Relaxed structures: Hf2Zr2NbN5

The amount of Ti in Hf2Zr2NbN5 was varied, by putting it in place of one Zr atom (site 2 of 2) in cells of 30 and 20 atoms. In each cell the atoms and the lattice relaxed.

Ti substituting for Zr (site 2 of 2) in Hf2Zr2NbN5 (R3m), 16.7% Ti, relaxed in PBE:
30
Lattice="4.8012 -2.7736 0.0009 -4.8012 -2.7736 0.0009 0 1.8534 -13.0272" pbc="T T T"
Hf 0.001 -3.693 -12.967
Hf -1.601 -0.92 -12.968
Hf 1.6 -0.918 -12.967
N -1.601 -2.77 -11.73
N 1.6 -2.768 -11.729
N 0 0.004 -11.731
Nb -3.201 -1.841 -10.419
Nb -0.006 -1.848 -10.423
Nb 3.207 -1.848 -10.423
N 0 -3.695 -9.157
N -1.601 -0.922 -9.158
N 1.6 -0.922 -9.162
Zr -1.608 -2.776 -7.847
Zr 1.6 -2.762 -7.848
Zr 0.008 -0.003 -7.848
N -3.201 -1.879 -6.517
N 0.029 -1.83 -6.515
N 3.171 -1.83 -6.515
Zr 0 -3.696 -5.212
Zr -1.6 -0.922 -5.213
Ti 1.6 -0.92 -5.208
N -1.628 -2.789 -3.89
N 1.6 -2.741 -3.889
N 0.028 -0.015 -3.891
Hf -3.201 -1.859 -2.622
Hf 0.006 -1.846 -2.622
Hf 3.194 -1.846 -2.622
N 0.001 -3.698 -1.272
N -1.601 -0.924 -1.273
N 1.6 -0.925 -1.278

Ti substituting for Zr (site 2 of 2) in Hf2Zr2NbN5 (R3m), 25% Ti, relaxed in PBE:
20
Lattice="-3.1985 0 0 1.5992 -2.77 0 -1.5992 -0.9233 25.8986" pbc="T T T"
Hf -1.599 -2.77 0.146
N 0 -1.847 1.381
Nb -1.599 -0.923 2.684
N -1.599 -2.77 3.949
Zr 0 -1.847 5.259
N -1.599 -0.923 6.579
Ti -1.599 -2.77 7.77
N 0 -1.847 8.973
Hf -1.599 -0.923 10.228
N -1.599 -2.77 11.576
Hf 0 -1.847 12.92
N -1.599 -0.923 14.149
Nb -1.599 -2.77 15.452
N -3.198 -1.847 16.713
Zr -1.599 -0.923 18.026
N -1.599 -2.77 19.354
Zr -3.198 -1.847 20.714
N -1.599 -0.923 22.096
Hf -1.599 -2.77 23.36
N -3.198 -1.847 24.709
